CsCaMnO3 (Cmce)

The starting structure is that of KBaFeO3 (Cmce), with Fe replaced by Mn, K replaced by Cs, and Ba replaced by Ca.

Method
VASP relaxed the atoms and the lattice in PBE+U, with PBE PAW potentials (O, Ca_pv, Mn_pv, Cs_sv), a 520 eV cutoff, Gaussian smearing of 0.05 eV, U = 3.9 eV on Mn d and 4×4×2 k-points along the computed cell's own vectors. r2SCAN was run once at that geometry, with no U, from the same starting spins. The spins are collinear and spin–orbit coupling is left out, so no moment has an orbital part. An atom's moment is the part within a sphere round it, so the atoms' moments needn't add up to the cell's. In a test, such moments on V to Ni lay typically 0.2 to 0.4 μB from measured ordered moments. In a test, a search of spin orders like the one below ended with antiparallel spins for three in four known antiferromagnets, and with parallel ones for seven in eight ferromagnets.

Computing times, on virtual CPUs of a shared server
Method | k-points | Work | Runs | Total CPU time
PBE+U (VASP) | 4×4×2 | 1 cell of 24 atoms, relaxed | 5 | 3.8 h
r2SCAN (VASP) | 4×4×2 | 1 cell of 24 atoms, fixed geometry | 1 | 81 min
A total includes any relaxation, mostly from another method's geometry, and further runs for band edges, spin states, other properties or references, whose cells and meshes can differ.

A machine-learned potential finds that the relaxed structure, once disturbed, distorts and gains about 57 meV per atom or more. The PBE+U formation energy is against the pure elements, each relaxed by the same method but with no U on Mn. It includes the fitted corrections of Wang et al. (2021) that the Materials Project uses: −0.687 eV for each O and −1.668 eV for each Mn. In a test on known compounds, such values lay typically 0.05 eV per atom from measured enthalpies, and over 0.18 in one case of ten. It doesn't show whether the crystal is stable against other compounds.

Results
Property | Method and value
Net spin moment of the 24-atom cell | PBE+U gives 16.00 μB, r2SCAN gives 16.01 μB
Formation energy | PBE+U gives −2.178 eV/atom
Volume | PBE+U gives 17.33 Å³ per atom

In PBE+U the state given has parallel spins, and a gap at the computed k-points. Its spins started with sizes of 5 μB on Mn. The crystal was first relaxed from a start with parallel spins, and two other patterns of signs were then tried at that geometry. The first state is the one given. The nearest other had antiparallel spins that cancel, and lay 2 meV per atom of Mn above it. So small a difference leaves the true order open. The relaxation kept the symmetry of the atoms and their starting spins. Any distortions of under 0.02 Å were then averaged out.

Structure
The crystal is orthorhombic, Cmce (No. 64), with a = 6.025 Å, b = 11.358 Å, c = 12.157 Å. These and the sites are of the conventional cell, and the computed one has 24 atoms.

Element | Site | Position | Spin moment in PBE+U (μB) | Spin moment in r2SCAN (μB)
O | 8e | 1/4, 0.2040, 1/4 | 0.05 | 0.09
O | 8f | 0, 0.4281, 0.1033 | −0.01 | 0.04
O | 8f | 0, 0.1947, 0.0264 | −0.06 | 0.00
Ca | 8f | 0, 0.1384, 0.4181 | 0.01 | 0.02
Mn | 8f | 0, 0.2708, 0.1580 | 3.84 | 3.64
Cs | 8f | 0, 0.4673, 0.3534 | 0.00 | 0.00